Relaxed structures: Li3PS2Se2

A uniaxial stress strained Li3PS2Se2 along [001]. Positive strain is tensile. Indices refer to the conventional cell of the ordered crystal (Fmm2). The atoms and the rest of the lattice relaxed, so that the only stress is the imposed one.

Li3PS2Se2 (Fmm2), -1.5% uniaxial strain along [001], relaxed in PBE (ABINIT):
{"group": "Fmm2", "cell": {"a": 9.012, "b": 9.244, "c": 8.334}, "sites": [["Li", "4a", 0, 0, 0.3498], ["Li", "8b", 0.25, 0.25, 0.1698], ["P", "4a", 0, 0, 0.9647], ["S", "8d", 0.1877, 0, 0.108], ["Se", "8c", 0, 0.1998, 0.815]]}

Li3PS2Se2 (Fmm2), -3% uniaxial strain along [001], relaxed in PBE (ABINIT):
{"group": "Fmm2", "cell": {"a": 9.018, "b": 9.296, "c": 8.207}, "sites": [["Li", "4a", 0, 0, 0.3547], ["Li", "8b", 0.25, 0.25, 0.1668], ["P", "4a", 0, 0, 0.9645], ["S", "8d", 0.1877, 0, 0.1097], ["Se", "8c", 0, 0.1995, 0.8139]]}

Li3PS2Se2 (Fmm2), -4.5% uniaxial strain along [001], relaxed in PBE (ABINIT):
{"group": "Fmm2", "cell": {"a": 9.022, "b": 9.351, "c": 8.08}, "sites": [["Li", "4a", 0, 0, 0.3604], ["Li", "8b", 0.25, 0.25, 0.1631], ["P", "4a", 0, 0, 0.9644], ["S", "8d", 0.1876, 0, 0.1118], ["Se", "8c", 0, 0.1991, 0.8127]]}

Li3PS2Se2 (Fmm2), -4.5% uniaxial strain along [001], other dimensions held, relaxed in PBE (ABINIT):
{"group": "Fmm2", "cell": {"a": 9.014, "b": 9.185, "c": 8.08}, "sites": [["Li", "4a", 0, 0, 0.3652], ["Li", "8b", 0.25, 0.25, 0.1657], ["P", "4a", 0, 0, 0.9634], ["S", "8d", 0.1881, 0, 0.1095], ["Se", "8c", 0, 0.2013, 0.8105]]}
